Relaxed structures: InGa2PAs2

The amount of Se in InGa2PAs2 was varied, by putting it in place of one As atom (next to 1 Ga and 3 In) in cells of 24 and 12 atoms. In each cell the atoms and the lattice relaxed.

Se substituting for As (next to 1 Ga and 3 In) in InGa2PAs2 (P3m1), 12.5% Se, relaxed in PBEsol (VASP):
{"group": "P3m1", "cell": {"a": 8.115, "c": 10.023}, "sites": [["As", "1b", "1/3", "2/3", 0.2698], ["As", "3d", 0.0049, 0.5024, 0.8957], ["As", "3d", 0.332, 0.166, 0.2676], ["Ga", "1a", 0, 0, 0.6416], ["Ga", "1c", "2/3", "1/3", 0.3453], ["Ga", "3d", 0.1665, 0.333, 0.348], ["Ga", "3d", 0.5006, 0.0012, 0.6502], ["In", "1b", "1/3", "2/3", 0.0089], ["In", "3d", 0.3464, 0.1732, 0.0065], ["P", "1c", "2/3", "1/3", 0.5815], ["P", "3d", 0.1672, 0.3344, 0.5838], ["Se", "1a", 0, 0, 0.8971]]}

Se substituting for As (next to 1 Ga and 3 In) in InGa2PAs2 (P3m1), 25% Se, spin-polarized, relaxed in PBEsol (VASP):
12
Lattice="4.0318 0 0 -2.0159 3.4917 0 0 0 20.5228" pbc="T T T"
In 0 0 0.026
As 0 0 2.661
Ga 2.016 1.164 3.465
P 2.016 1.164 5.845
Ga 0 2.328 6.493
Se 0 2.328 9.039
In 0 0 10.453
As 0 0 13.154
Ga 2.016 1.164 13.987
P 2.016 1.164 16.34
Ga 0 2.328 17.048
As 0 2.328 19.497
